Relaxed structures: VFe2Al

In VFe2Al, every Fe atom was replaced by Mn or Co. Each began in the structure of VFe2Al, and the atoms and the lattice relaxed within its symmetry.

VFe2Al (Fm-3m), relaxed in r2SCAN (GPAW):
{"group": "Fm-3m", "cell": {"a": 5.679}, "sites": [["Al", "4a", 0, 0, 0], ["Fe", "8c", 0.25, 0.25, 0.25], ["V", "4b", 0, 0, 0.5]]}

VCo2Al (Fm-3m), spin-polarized, relaxed in PBEsol (VASP):
{"group": "Fm-3m", "cell": {"a": 5.684}, "sites": [["Al", "4a", 0, 0, 0], ["Co", "8c", 0.25, 0.25, 0.25], ["V", "4b", 0, 0, 0.5]]}

VCo2Al (Fm-3m), spin-polarized, relaxed in LDA (Quantum ESPRESSO):
{"group": "Fm-3m", "cell": {"a": 5.621}, "sites": [["Al", "4a", 0, 0, 0], ["Co", "8c", 0.25, 0.25, 0.25], ["V", "4b", 0, 0, 0.5]]}

VCo2Al (Fm-3m), spin-polarized, relaxed in r2SCAN (GPAW):
{"group": "Fm-3m", "cell": {"a": 5.734}, "sites": [["Al", "4a", 0, 0, 0], ["Co", "8c", 0.25, 0.25, 0.25], ["V", "4b", 0, 0, 0.5]]}
